Crystal record: VSn3S8 (P2/m)

The starting structure is that of SnS2 (P-3m1), with 1/4 of the Sn replaced by V in one ordered arrangement.

How was it computed?
PBE+D3(BJ): plane-wave DFT (VASP), gave the structure
r2SCAN+rVV10: meta-GGA DFT (VASP), at the PBE+D3(BJ) geometry

Computing times, on virtual CPUs of a shared server
Method | k-points | One run
PBE+D3(BJ) (VASP) | 5×8×3 | 3.3 min on 8 CPUs
r2SCAN+rVV10 (VASP) | 5×8×3 | 16 min on 8 CPUs
One run is the wall time to compute the 12-atom cell from scratch, at fixed geometry with those k-points, plus any analysis of its bands, orbitals and charges, which differs between methods.

The density of states is a broadened average over interpolated bands, and can be 20% or more from the value at the Fermi level itself. The formation energy's elemental references include the S8 molecule. The spins were started parallel, and another order may lie lower. The k-mesh alone can make changes of about 3% in the density of states, so its trend here is hardly resolved.

Where are the atoms?
The crystal is monoclinic (P2/m). Its primitive cell in extended XYZ format, in Å:
12
Lattice="6.302 0 -0.0004 0 3.5677 0 -0.0392 0 11.2438" pbc="T T T"
S 2.095 0 1.497
S 1.222 1.784 4.229
S 2.197 0 6.975
S 1.017 1.784 9.739
S 5.246 1.784 1.504
S 4.065 0 4.269
S 5.041 1.784 7.014
S 4.168 0 9.746
V 3.131 1.784 5.622
Sn 0 0 0
Sn -0.02 0 5.622
Sn 3.151 1.784 0

What does the calculation predict?
Property | PBE+D3(BJ) | r2SCAN+rVV10
Formation energy (eV/atom) | −0.571 | n/a
Spin moment per atom (μB) | 0.06 | 0.08
Volume per atom (Å³) | 21.07 | n/a
Density of states within 0.4 eV of E_F (states/eV per atom) | 0.32 | 0.27

It has no band gap in PBE+D3(BJ), and the states at the Fermi level are mainly V d and S p.